Relaxed structures: Hf2VTiSi4

In Hf2VTiSi4, one V atom in 4 was replaced by Sc, Mo or W. All runs used one cell of 32 atoms, in which the atoms and the lattice relaxed.

Sc substituting for V in Hf2VTiSi4 (Pm), 1 in 4, relaxed in PBEsol:
32
Lattice="0 6.6554 -5.0356 0 6.6223 5.1297 7.3695 0.0166 -5.0827" pbc="T T T"
Si 7.36 7.008 -8.316
Si 5.527 6.396 -6.885
Si 5.527 9.689 -5.756
Si 5.527 3.06 -5.677
Hf 3.681 7.828 -5.688
Ti 1.836 5.497 -4.425
Ti 5.527 5.467 -4.394
Ti 5.527 12.126 -4.372
Si 3.666 3.582 -4.286
Si 3.647 10.273 -4.272
V 5.527 2.166 -3.151
Si 3.652 6.93 -3.24
V 1.856 8.79 -3.117
Sc 5.527 8.81 -3.102
Hf 3.658 4.483 -1.859
Hf 0.001 4.499 -1.84
Si 5.527 6.335 -1.8
Si 1.828 6.373 -1.816
Hf 3.683 11.138 -1.793
Si 1.832 3.013 -0.694
Hf 0.002 1.152 -0.649
Hf 0.004 7.811 -0.605
Hf 3.682 7.79 -0.602
Si 1.853 9.652 -0.647
Ti 1.848 5.48 0.658
Si 0.019 3.565 0.797
Si 0.037 10.257 0.811
Si 0.033 6.914 1.842
Si 3.694 6.975 1.849
V 1.829 8.773 1.966
Hf 0.027 4.466 3.224
Si 1.857 6.357 3.267

Mo substituting for V in Hf2VTiSi4 (Pm), 1 in 4, relaxed in PBEsol:
32
Lattice="0 6.5771 -4.9831 0 6.5792 5.1227 7.3799 -0.0011 -5.0529" pbc="T T T"
Hf 7.375 4.441 -6.873
Si 5.535 6.32 -6.846
Si 5.535 2.994 -5.682
Hf 3.687 7.729 -5.636
Si 5.535 9.574 -5.645
Ti 1.842 5.422 -4.376
Ti 5.535 5.427 -4.38
Si 3.684 3.531 -4.251
Ti 5.535 12 -4.295
Si 3.678 10.133 -4.2
Si 0.003 6.916 -3.193
Si 3.68 6.885 -3.199
V 5.535 2.128 -3.121
V 1.87 8.703 -3.049
Mo 5.535 8.713 -3.045
Hf 3.686 4.437 -1.821
Si 1.844 6.311 -1.787
Si 5.535 6.296 -1.785
Hf 3.695 11.021 -1.75
Hf 0 1.148 -0.654
Si 1.84 2.989 -0.657
Hf 0.003 7.73 -0.583
Hf 3.69 7.726 -0.584
Si 1.85 9.567 -0.587
Ti 1.848 5.423 0.676
Si 0.006 3.532 0.801
Si 0.012 10.134 0.853
Si 0.01 6.886 1.854
Si 3.687 6.917 1.859
V 1.82 8.704 2.004
Hf 0.004 4.438 3.232
Si 1.846 6.312 3.266

W substituting for V in Hf2VTiSi4 (Pm), 1 in 4, relaxed in PBEsol:
32
Lattice="0 6.5707 -4.9796 0 6.5742 5.1209 7.3839 -0.0018 -5.0502" pbc="T T T"
Hf 7.377 4.431 -6.872
Si 5.538 6.311 -6.843
Hf 7.379 1.145 -5.708
Si 5.538 2.994 -5.673
Hf 3.695 7.723 -5.629
Hf 7.38 7.723 -5.629
Si 5.538 9.571 -5.643
Ti 1.844 5.416 -4.37
Ti 5.538 5.42 -4.376
Ti 5.538 11.99 -4.292
Si 3.684 3.527 -4.249
Si 3.678 10.128 -4.199
Si 0.003 6.91 -3.191
Si 3.681 6.876 -3.196
V 5.538 2.125 -3.119
V 1.868 8.696 -3.049
W 5.538 8.712 -3.036
Hf 3.684 4.434 -1.82
Si 1.841 6.308 -1.782
Si 5.538 6.284 -1.784
Hf 3.699 11.005 -1.751
Si 1.84 2.983 -0.656
Hf 3.697 7.719 -0.587
Si 1.852 9.555 -0.585
Ti 1.848 5.418 0.681
Si 0.008 3.529 0.801
Si 0.014 10.13 0.851
Si 0.01 6.878 1.854
Si 3.689 6.912 1.859
V 1.824 8.698 2.002
Hf 0.008 4.435 3.23
Si 1.851 6.309 3.268
